Relaxed structures: TiH2

Films of TiH2 with (110) faces were cut to different thicknesses. Each has the bulk's composition, and bare surfaces. The in-plane lattice was held at the bulk's, and all atoms relaxed.

The (110) surface of TiH2 (Fm-3m), 4.6 Å film, relaxed in r2SCAN (VASP):
9
Lattice="3.1179 0 0 0 4.4094 0 0 0 16.0942" pbc="T T F"
H 0 1.111 6.407
H 0 3.299 6.407
Ti 1.559 2.205 6.755
Ti 0 0 8.047
H 1.559 0.968 8.047
H 1.559 3.441 8.047
Ti 1.559 2.205 9.339
H 0 1.111 9.687
H 0 3.299 9.687

The (110) surface of TiH2 (Fm-3m), 4.6 Å film, relaxed in PBEsol (VASP):
9
Lattice="3.0943 0 0 0 4.376 0 0 0 16.0942" pbc="T T F"
H 0 1.09 6.418
H 0 3.285 6.418
Ti 1.547 2.188 6.758
Ti 0 0 8.047
H 1.547 0.961 8.047
H 1.547 3.415 8.047
Ti 1.547 2.188 9.336
H 0 1.09 9.677
H 0 3.285 9.677

The (110) surface of TiH2 (Fm-3m), 7.7 Å film, relaxed in r2SCAN (VASP):
15
Lattice="3.1179 0 0 0 4.4094 0 0 0 19.1884" pbc="T T F"
H 0 1.131 6.403
H 0 3.278 6.403
Ti 1.559 2.205 6.777
Ti 0 0 7.964
H 1.559 1.026 8.121
H 1.559 3.383 8.121
H 0 1.059 9.594
Ti 1.559 2.205 9.594
H 0 3.351 9.594
H 1.559 1.026 11.067
H 1.559 3.383 11.067
Ti 0 0 11.225
Ti 1.559 2.205 12.411
H 0 1.131 12.786
H 0 3.278 12.786

The (110) surface of TiH2 (Fm-3m), 10.8 Å film, relaxed in r2SCAN (VASP):
21
Lattice="3.1179 0 0 0 4.4094 0 0 0 22.2827" pbc="T T F"
H 0 1.131 6.401
H 0 3.278 6.401
Ti 1.559 2.205 6.774
Ti 0 0 7.956
H 1.559 1.043 8.129
H 1.559 3.367 8.129
H 0 1.082 9.594
Ti 1.559 2.205 9.624
H 0 3.327 9.594
Ti 0 0 11.141
H 1.559 1.073 11.141
H 1.559 3.336 11.141
H 0 1.082 12.689
Ti 1.559 2.205 12.659
H 0 3.327 12.689
H 1.559 1.043 14.154
H 1.559 3.367 14.154
Ti 0 0 14.326
Ti 1.559 2.205 15.508
H 0 1.131 15.881
H 0 3.278 15.881

The (110) surface of TiH2 (Fm-3m), 13.9 Å film, relaxed in r2SCAN (VASP):
27
Lattice="3.1179 0 0 0 4.4094 0 0 0 25.3769" pbc="T T F"
H 0 1.13 6.416
H 0 3.279 6.416
Ti 1.559 2.205 6.792
Ti 0 0 7.969
H 1.559 1.038 8.14
H 1.559 3.371 8.14
H 0 1.085 9.605
Ti 1.559 2.205 9.623
H 0 3.325 9.605
Ti 0 0 11.142
H 1.559 1.085 11.152
H 1.559 3.324 11.152
H 0 1.107 12.688
Ti 1.559 2.205 12.688
H 0 3.303 12.688
Ti 0 0 14.234
H 1.559 1.085 14.225
H 1.559 3.324 14.225
H 0 1.085 15.772
Ti 1.559 2.205 15.754
H 0 3.325 15.772
H 1.559 1.038 17.237
H 1.559 3.371 17.237
Ti 0 0 17.408
Ti 1.559 2.205 18.585
H 0 1.13 18.961
H 0 3.279 18.961

The (110) surface of TiH2 (Fm-3m), 13.9 Å film, relaxed in PBEsol (VASP):
27
Lattice="3.0943 0 0 0 4.376 0 0 0 25.3769" pbc="T T F"
H 0 1.109 6.439
H 0 3.267 6.439
Ti 1.547 2.188 6.804
Ti 0 0 7.99
H 1.547 1.033 8.159
H 1.547 3.343 8.159
H 0 1.075 9.61
Ti 1.547 2.188 9.637
H 0 3.301 9.61
Ti 0 0 11.145
H 1.547 1.079 11.158
H 1.547 3.297 11.158
H 0 1.094 12.688
Ti 1.547 2.188 12.688
H 0 3.282 12.688
Ti 0 0 14.232
H 1.547 1.079 14.219
H 1.547 3.297 14.219
Ti 1.547 2.188 15.74
H 0 1.075 15.767
H 0 3.301 15.767
H 1.547 1.033 17.218
H 1.547 3.343 17.218
Ti 0 0 17.386
Ti 1.547 2.188 18.573
H 0 1.109 18.938
H 0 3.267 18.938
